Relaxed structures: Fe7Co

The amount of Zn in Fe7Co was varied, by putting it in place of one Fe atom (next to 8 Fe) in cells of 32, 16 and 8 atoms. In each cell the atoms and the lattice relaxed.

Fe7Co (Im-3m), spin-polarized, relaxed in rVV10 (VASP):
{"group": "Im-3m", "cell": {"a": 5.699}, "sites": [["Co", "2a", 0, 0, 0], ["Fe", "6b", 0, 0, 0.5], ["Fe", "8c", 0.25, 0.25, 0.25]]}

Zn substituting for Fe (next to 8 Fe) in Fe7Co (Im-3m), 3.57% Zn, spin-polarized, relaxed in PBEsol (Quantum ESPRESSO):
{"group": "I4/mmm", "cell": {"a": 7.933, "c": 11.208}, "sites": [["Co", "4c", 0, 0.5, 0], ["Co", "4e", 0, 0, 0.2505], ["Fe", "2a", 0, 0, 0], ["Fe", "4d", 0, 0.5, 0.25], ["Fe", "8f", 0.25, 0.25, 0.25], ["Fe", "8h", 0.2487, 0.2487, 0.5], ["Fe", "16n", 0, 0.2498, 0.1244], ["Fe", "16n", 0, 0.2527, 0.3731], ["Zn", "2b", 0, 0, 0.5]]}

Zn substituting for Fe (next to 8 Fe) in Fe7Co (Im-3m), 7.14% Zn, spin-polarized, relaxed in PBEsol (Quantum ESPRESSO):
{"group": "P4/mmm", "cell": {"a": 5.627, "c": 5.612}, "sites": [["Co", "1a", 0, 0, 0], ["Co", "1d", 0.5, 0.5, 0.5], ["Fe", "1c", 0.5, 0.5, 0], ["Fe", "2e", 0, 0.5, 0.5], ["Fe", "2f", 0, 0.5, 0], ["Fe", "8r", 0.2525, 0.2525, 0.2475], ["Zn", "1b", 0, 0, 0.5]]}

Zn substituting for Fe (next to 8 Fe) in Fe7Co (Im-3m), 14.3% Zn, spin-polarized, relaxed in PBEsol (Quantum ESPRESSO):
{"group": "I4/mmm", "cell": {"a": 5.641, "c": 5.674}, "sites": [["Co", "2a", 0, 0, 0], ["Fe", "4c", 0, 0.5, 0], ["Fe", "8f", 0.25, 0.25, 0.25], ["Zn", "2b", 0, 0, 0.5]]}

Zn substituting for Fe (next to 8 Fe) in Fe7Co (Im-3m), 14.3% Zn, spin-polarized, relaxed in rVV10 (VASP):
{"group": "I4/mmm", "cell": {"a": 5.752, "c": 5.789}, "sites": [["Co", "2a", 0, 0, 0], ["Fe", "4c", 0, 0.5, 0], ["Fe", "8f", 0.25, 0.25, 0.25], ["Zn", "2b", 0, 0, 0.5]]}
